Computed properties of Ru2IrCu3 (P3m1)

Ru2IrCu3 was built from Ru2IrCo3 (P3m1; itself made from Co by substitution) by replacing Co by Cu.

Method
The geometry is from PBEsol (VASP, 500 eV cutoff) under symmetry constraints. Values from the machine-learned potential PET-OMat-S follow a separate relaxation.

Computing times, on virtual CPUs of a shared Intel Xeon server
Method | k-points | One run
PBEsol (VASP) | 16×16×3 | 2.1 min on 1 CPU
r2SCAN (VASP) | 16×16×3 | 12 min on 1 CPU
PET-OMat-S | n/a | under 1 s on 1 CPU
One run is the wall time to compute the 6-atom cell from scratch, at fixed geometry with those k-points, plus any analysis of its bands, orbitals and charges, which differs between methods.

The density of states is a broadened average over interpolated bands, and can be 20% or more from the value at the Fermi level itself.

Structure
Trigonal, P3m1 (No. 156), with a = 2.637 Å, c = 12.701 Å
Cu 1a (0, 0, 0.0065), 1b (1/3, 2/3, 0.1635), 1a (0, 0, 0.4974)
Ru 1c (2/3, 1/3, 0.3302), 1b (1/3, 2/3, 0.6671)
Ir 1c (2/3, 1/3, 0.8353)

Properties
Formation energy (eV/atom): PBEsol gives 0.173, PET-OMat-S gives 0.169
Volume per atom (Å³): PBEsol gives 12.75, PET-OMat-S gives 13.21
Bulk modulus (GPa): PET-OMat-S gives 209
Density of states at E_F (states/eV per atom): PBEsol gives 0.86

It has no band gap in PBEsol.

Stability
At 0 K, PET-OMat-S finds no imaginary vibration at the zone centre. In PBEsol it is unstable against its elements.